Monoclinic Mg2Zn3O5 from first principles

The starting structure is that of ZnO (F-43m), with 2/5 of the Zn replaced by Mg in one ordered arrangement.

How was it computed?
VASP relaxed the cell in LDA, with PBE PAW potentials (O, Mg, Zn), a 520 eV cutoff, Gaussian smearing of 0.02 eV. That geometry also served for the hybrid HSE06@PBE (GPAW). A copy was also relaxed with the machine-learned potential SevenNet-l3i5.

Computing times, on virtual CPUs of a shared server
Method | k-points | One run
LDA (VASP) | 8×8×8 | not given
mBJ (VASP) | 8×8×8 | not given
HSE06@PBE (GPAW) | 4×4×4 | 23 min on 8 CPUs
SevenNet-l3i5 | n/a | 1.1 s on 1 CPU
One run is the wall time to compute the 10-atom cell from scratch, at fixed geometry with those k-points, plus any analysis of its bands, orbitals and charges, which differs between methods.

What does the calculation predict?
Band gap (eV): LDA gives 1.62, HSE06@PBE gives 3.48
Formation energy (eV/atom): LDA gives −2.223, SevenNet-l3i5 gives −1.907
Volume per atom (Å³): LDA gives 11.45, SevenNet-l3i5 gives 12.34
Bulk modulus (GPa): SevenNet-l3i5 gives 124

In LDA the gap is direct; the valence edge is mainly O p and Zn d; the conduction edge is mainly O s and Zn s.

What is known of its stability?
At 0 K, SevenNet-l3i5 finds no imaginary vibration in a supercell of 80 atoms.

Where are the atoms?
The crystal is monoclinic (Cm). Its primitive cell in JSON:
{"lattice_angstrom": [[0.0, -3.2012, 0.0], [5.2728, 1.6006, 0.0001], [1.4097, 1.6006, 6.784]], "species": ["O", "O", "O", "O", "O", "Mg", "Mg", "Zn", "Zn", "Zn"], "fractional": [[0.4021, 0.9544, 0.8499], [0.8002, 0.1503, 0.4502], [0.1994, 0.3492, 0.0495], [0.5996, 0.5482, 0.651], [0.0003, 0.75, 0.2506], [0.9987, 0.9974, 0.0001], [0.398, 0.1988, 0.5972], [0.7995, 0.3992, 0.1998], [0.2022, 0.6038, 0.8005], [0.6, 0.7987, 0.4013]]}